Relaxed structures: NiAgCu2

A uniaxial stress strained NiAgCu2 along [110]. Positive strain is tensile. The atoms and the rest of the lattice relaxed, so that the only stress is the imposed one.

NiAgCu2 (I-4m2), relaxed in LDA (SIESTA):
{"group": "I-4m2", "cell": {"a": 3.646, "c": 7.223}, "sites": [["Ag", "2a", 0, 0, 0], ["Cu", "2b", 0, 0, 0.5], ["Cu", "2d", 0, 0.5, 0.75], ["Ni", "2c", 0, 0.5, 0.25]]}

NiAgCu2 (I-4m2), -2.4% uniaxial strain along [110], relaxed in r2SCAN (VASP):
{"group": "F222", "cell": {"a": 5.119, "b": 5.241, "c": 7.475}, "sites": [["Ag", "4a", 0, 0, 0], ["Cu", "4b", 0, 0, 0.5], ["Cu", "4d", 0.25, 0.25, 0.75], ["Ni", "4c", 0.25, 0.25, 0.25]]}

NiAgCu2 (I-4m2), -2.4% uniaxial strain along [110], relaxed in PBEsol (VASP):
{"group": "F222", "cell": {"a": 5.087, "b": 5.208, "c": 7.435}, "sites": [["Ag", "4a", 0, 0, 0], ["Cu", "4b", 0, 0, 0.5], ["Cu", "4d", 0.25, 0.25, 0.75], ["Ni", "4c", 0.25, 0.25, 0.25]]}

NiAgCu2 (I-4m2), -2.4% uniaxial strain along [110], relaxed in LDA (SIESTA):
{"group": "F222", "cell": {"a": 5.033, "b": 5.147, "c": 7.356}, "sites": [["Ag", "4a", 0, 0, 0], ["Cu", "4b", 0, 0, 0.5], ["Cu", "4d", 0.25, 0.25, 0.75], ["Ni", "4c", 0.25, 0.25, 0.25]]}

NiAgCu2 (I-4m2), -1.2% uniaxial strain along [110], relaxed in r2SCAN (VASP):
{"group": "F222", "cell": {"a": 5.182, "b": 5.242, "c": 7.414}, "sites": [["Ag", "4a", 0, 0, 0], ["Cu", "4b", 0, 0, 0.5], ["Cu", "4d", 0.25, 0.25, 0.75], ["Ni", "4c", 0.25, 0.25, 0.25]]}

NiAgCu2 (I-4m2), -1.2% uniaxial strain along [110], relaxed in PBEsol (VASP):
{"group": "F222", "cell": {"a": 5.15, "b": 5.21, "c": 7.371}, "sites": [["Ag", "4a", 0, 0, 0], ["Cu", "4b", 0, 0, 0.5], ["Cu", "4d", 0.25, 0.25, 0.75], ["Ni", "4c", 0.25, 0.25, 0.25]]}

NiAgCu2 (I-4m2), -1.2% uniaxial strain along [110], relaxed in LDA (SIESTA):
{"group": "F222", "cell": {"a": 5.094, "b": 5.151, "c": 7.291}, "sites": [["Ag", "4a", 0, 0, 0], ["Cu", "4b", 0, 0, 0.5], ["Cu", "4d", 0.25, 0.25, 0.75], ["Ni", "4c", 0.25, 0.25, 0.25]]}

NiAgCu2 (I-4m2), +1.2% uniaxial strain along [110], relaxed in r2SCAN (VASP):
{"group": "F222", "cell": {"a": 5.252, "b": 5.308, "c": 7.273}, "sites": [["Ag", "4a", 0, 0, 0], ["Cu", "4b", 0, 0, 0.5], ["Cu", "4c", 0.25, 0.25, 0.25], ["Ni", "4d", 0.25, 0.25, 0.75]]}

NiAgCu2 (I-4m2), +1.2% uniaxial strain along [110], relaxed in PBEsol (VASP):
{"group": "F222", "cell": {"a": 5.217, "b": 5.275, "c": 7.238}, "sites": [["Ag", "4a", 0, 0, 0], ["Cu", "4b", 0, 0, 0.5], ["Cu", "4c", 0.25, 0.25, 0.25], ["Ni", "4d", 0.25, 0.25, 0.75]]}

NiAgCu2 (I-4m2), +1.2% uniaxial strain along [110], relaxed in LDA (SIESTA):
{"group": "F222", "cell": {"a": 5.161, "b": 5.218, "c": 7.155}, "sites": [["Ag", "4a", 0, 0, 0], ["Cu", "4b", 0, 0, 0.5], ["Cu", "4c", 0.25, 0.25, 0.25], ["Ni", "4d", 0.25, 0.25, 0.75]]}

NiAgCu2 (I-4m2), +2.4% uniaxial strain along [110], relaxed in r2SCAN (VASP):
{"group": "F222", "cell": {"a": 5.263, "b": 5.371, "c": 7.194}, "sites": [["Ag", "4a", 0, 0, 0], ["Cu", "4b", 0, 0, 0.5], ["Cu", "4c", 0.25, 0.25, 0.25], ["Ni", "4d", 0.25, 0.25, 0.75]]}

NiAgCu2 (I-4m2), +2.4% uniaxial strain along [110], relaxed in PBEsol (VASP):
{"group": "F222", "cell": {"a": 5.225, "b": 5.338, "c": 7.165}, "sites": [["Ag", "4a", 0, 0, 0], ["Cu", "4b", 0, 0, 0.5], ["Cu", "4c", 0.25, 0.25, 0.25], ["Ni", "4d", 0.25, 0.25, 0.75]]}

NiAgCu2 (I-4m2), +2.4% uniaxial strain along [110], relaxed in LDA (SIESTA):
{"group": "F222", "cell": {"a": 5.169, "b": 5.28, "c": 7.083}, "sites": [["Ag", "4a", 0, 0, 0], ["Cu", "4b", 0, 0, 0.5], ["Cu", "4c", 0.25, 0.25, 0.25], ["Ni", "4d", 0.25, 0.25, 0.75]]}

NiAgCu2 (I-4m2), +2.4% uniaxial strain along [110], other dimensions held, relaxed in r2SCAN (VASP):
{"group": "F222", "cell": {"a": 5.245, "b": 5.371, "c": 7.347}, "sites": [["Ag", "4a", 0, 0, 0], ["Cu", "4b", 0, 0, 0.5], ["Cu", "4c", 0.25, 0.25, 0.25], ["Ni", "4d", 0.25, 0.25, 0.75]]}

NiAgCu2 (I-4m2), +2.4% uniaxial strain along [110], other dimensions held, relaxed in PBEsol (VASP):
{"group": "F222", "cell": {"a": 5.212, "b": 5.338, "c": 7.307}, "sites": [["Ag", "4a", 0, 0, 0], ["Cu", "4b", 0, 0, 0.5], ["Cu", "4c", 0.25, 0.25, 0.25], ["Ni", "4d", 0.25, 0.25, 0.75]]}

NiAgCu2 (I-4m2), +2.4% uniaxial strain along [110], other dimensions held, relaxed in LDA (SIESTA):
{"group": "F222", "cell": {"a": 5.156, "b": 5.28, "c": 7.223}, "sites": [["Ag", "4a", 0, 0, 0], ["Cu", "4b", 0, 0, 0.5], ["Cu", "4c", 0.25, 0.25, 0.25], ["Ni", "4d", 0.25, 0.25, 0.75]]}
